Relaxed structures: TiSnSe4

Biaxial strain was applied to a sheet of TiSnSe4 in its plane. Positive strain is tensile. Only the atoms relaxed in the strained cells.

A sheet of TiSnSe4, -1% biaxial strain in its plane, relaxed in PBEsol (GPAW):
6
Lattice="3.5419 0 0 0 6.4567 0 0 0 16.125" pbc="T T F"
Se 1.771 1.229 6.471
Se 0 4.221 6.51
Sn 0 0 8.062
Ti 1.771 3.228 8.062
Se 0 2.236 9.615
Se 1.771 5.228 9.654

A sheet of TiSnSe4, +1% biaxial strain in its plane, relaxed in PBEsol (GPAW):
6
Lattice="3.6135 0 0 0 6.5872 0 0 0 16.125" pbc="T T F"
Se 1.807 1.249 6.505
Se 0 4.301 6.54
Sn 0 0 8.062
Ti 1.807 3.294 8.062
Se 0 2.286 9.585
Se 1.807 5.338 9.62
